In6GaSb (P-6m2)

The starting structure is that of In3Ge (P6_3/mmc), with Ge replaced by equal parts of Ga and Sb in one ordered arrangement.

VASP relaxed the cell in PBE, with PBE PAW potentials (Ga_d, In_d, Sb), a 450 eV cutoff, Gaussian smearing of 0.1 eV. A copy was also relaxed with the machine-learned potential PET-OMAD-S.

Computing times, on virtual CPUs of a shared Intel Xeon (Granite Rapids) server
Method | k-points | One run
PBE (VASP) | 7×7×7 | not given
r2SCAN+SOC (our DFT code) | 7×7×7 | 5 min on 2 CPUs
PET-OMAD-S | n/a | under 1 s on 1 CPU
One run is the wall time to compute the 8-atom cell from scratch, at fixed geometry with those k-points, plus any analysis of its bands, orbitals and charges, which differs between methods.

The density of states is a broadened average over interpolated bands, and can be 20% or more from the value at the Fermi level itself.

Hexagonal, P-6m2 (No. 187), with a = 6.660 Å, c = 5.609 Å
Ga 1e (2/3, 1/3, 0)
In 3k (0.3379, 0.1690, 1/2), 3j (0.1671, 0.3342, 0)
Sb 1d (1/3, 2/3, 1/2)

Property | Method and value
Formation energy (eV/atom) | PBE gives 0.041, PET-OMAD-S gives 0.038
Volume per atom (Å³) | PBE gives 26.93, PET-OMAD-S gives 25.15
Density of states at E_F (states/eV per atom) | PBE gives 0.54

It has no band gap in PBE, and the states at the Fermi level are mainly In p and In s.

At 0 K, PET-OMAD-S finds a vibration that is very soft or unstable. In PBE it is unstable against its elements.